Relaxed structures: InGaAl2N4

In InGaAl2N4, one Al atom in 8 (site 2 of 2) was replaced by Zn, Ge or Sn. All runs used one cell of 32 atoms, in which the atoms and the lattice relaxed.

Zn substituting for Al (site 2 of 2) in InGaAl2N4 (I-4), 1 in 8, spin-polarized, relaxed in PBE (VASP):
{"group": "I-4", "cell": {"a": 6.521, "c": 18.404}, "sites": [["Al", "2b", 0, 0, 0.5], ["Al", "2c", 0, 0.5, 0.25], ["Al", "2d", 0, 0.5, 0.75], ["Al", "8g", 0.248, 0.752, 0.6261], ["Ga", "4e", 0, 0, 0.2486], ["Ga", "4f", 0, 0.5, 0.0004], ["In", "8g", 0.2486, 0.2491, 0.6256], ["N", "8g", 0.0237, 0.7416, 0.1907], ["N", "8g", 0.0238, 0.7456, 0.6927], ["N", "8g", 0.024, 0.2425, 0.441], ["N", "8g", 0.0241, 0.257, 0.9372], ["Zn", "2a", 0, 0, 0]]}

Ge substituting for Al (site 2 of 2) in InGaAl2N4 (I-4), 1 in 8, relaxed in PBE (VASP):
{"group": "I-4", "cell": {"a": 6.549, "c": 18.317}, "sites": [["Al", "2b", 0, 0, 0.5], ["Al", "2c", 0, 0.5, 0.25], ["Al", "2d", 0, 0.5, 0.75], ["Al", "8g", 0.2477, 0.2508, 0.3741], ["Ga", "4e", 0, 0, 0.2496], ["Ga", "4f", 0, 0.5, 0.0017], ["Ge", "2a", 0, 0, 0], ["In", "8g", 0.247, 0.7516, 0.3738], ["N", "8g", 0.0236, 0.2422, 0.9408], ["N", "8g", 0.0237, 0.7423, 0.1912], ["N", "8g", 0.0252, 0.2424, 0.4411], ["N", "8g", 0.0257, 0.742, 0.6912]]}

Sn substituting for Al (site 2 of 2) in InGaAl2N4 (I-4), 1 in 8, relaxed in PBE (VASP):
{"group": "I-4", "cell": {"a": 6.592, "c": 18.437}, "sites": [["Al", "2b", 0, 0, 0.5], ["Al", "2c", 0, 0.5, 0.25], ["Al", "2d", 0, 0.5, 0.75], ["Al", "8g", 0.245, 0.2465, 0.3723], ["Ga", "4e", 0, 0, 0.2475], ["Ga", "4f", 0, 0.5, 0.0011], ["In", "8g", 0.2436, 0.7543, 0.3723], ["N", "8g", 0.0237, 0.2626, 0.935], ["N", "8g", 0.024, 0.7406, 0.1907], ["N", "8g", 0.0248, 0.7461, 0.6938], ["N", "8g", 0.0257, 0.2418, 0.4408], ["Sn", "2a", 0, 0, 0]]}
